Crystal record: Ti2TaAlIr4Pt8 (Fmm2)

This crystal was derived from TiTaIr2Co4 (Pmm2; itself made from TaCo3 by substitution) by replacing 50% of the Ta by Al in an ordered pattern, then replacing Co by Pt.

We optimised the atoms and lattice with plane-wave r2SCAN in VASP, keeping the symmetry. For comparison we relaxed it with the machine-learned potential MACE-MPA-0.

Computing times, on virtual CPUs of a shared Intel Xeon server
Method | k-points | One run
r2SCAN (VASP) | 6×6×6 | not given
r2SCAN (GPAW) | 6×6×6 | 50 min on 8 CPUs
mBEEF (VASP) | 6×6×6 | not given
MACE-MPA-0 | n/a | under 1 s on 1 CPU
One run is the wall time to compute the 16-atom cell from scratch, at fixed geometry with those k-points, plus any analysis of its bands, orbitals and charges, which differs between methods.

The density of states is a broadened average over interpolated bands, and can be 20% or more from the value at the Fermi level itself.

The crystal is orthorhombic (Fmm2). Its primitive cell in POSCAR format:
Ti2TaAlIr4Pt8
1.0
-3.8686 3.9212 0
-3.8686 -3.9212 0
3.8686 0 7.8426
Ti Pt Al Ta Ir
2 8 1 1 4
Direct
0.2517 0.2517 0.5034
0.743 0.743 0.486
0.6211 0.1246 0.7457
0.1246 0.6211 0.7457
0.1225 0.1225 0.7471
0.6247 0.6247 0.7471
0.0004 0.5004 0.0009
0.5004 0.0004 0.0009
0.3748 0.8791 0.2539
0.8791 0.3748 0.2539
0.0024 0.0024 0.0048
0.503 0.503 0.0061
0.8736 0.8736 0.2538
0.3802 0.3802 0.2538
0.2492 0.7492 0.4985
0.7492 0.2492 0.4985

Formation energy (eV/atom): r2SCAN gives −0.792, MACE-MPA-0 gives −0.739
Volume per atom (Å³): r2SCAN gives 14.87, MACE-MPA-0 gives 15.10
Bulk modulus (GPa): MACE-MPA-0 gives 289
Density of states within 0.4 eV of E_F (states/eV per atom): r2SCAN gives 0.46

It has no band gap in r2SCAN, and the states at the Fermi level are mainly Pt d and Ir d.

At 0 K, MACE-MPA-0 finds no imaginary vibration in a supercell of 64 atoms.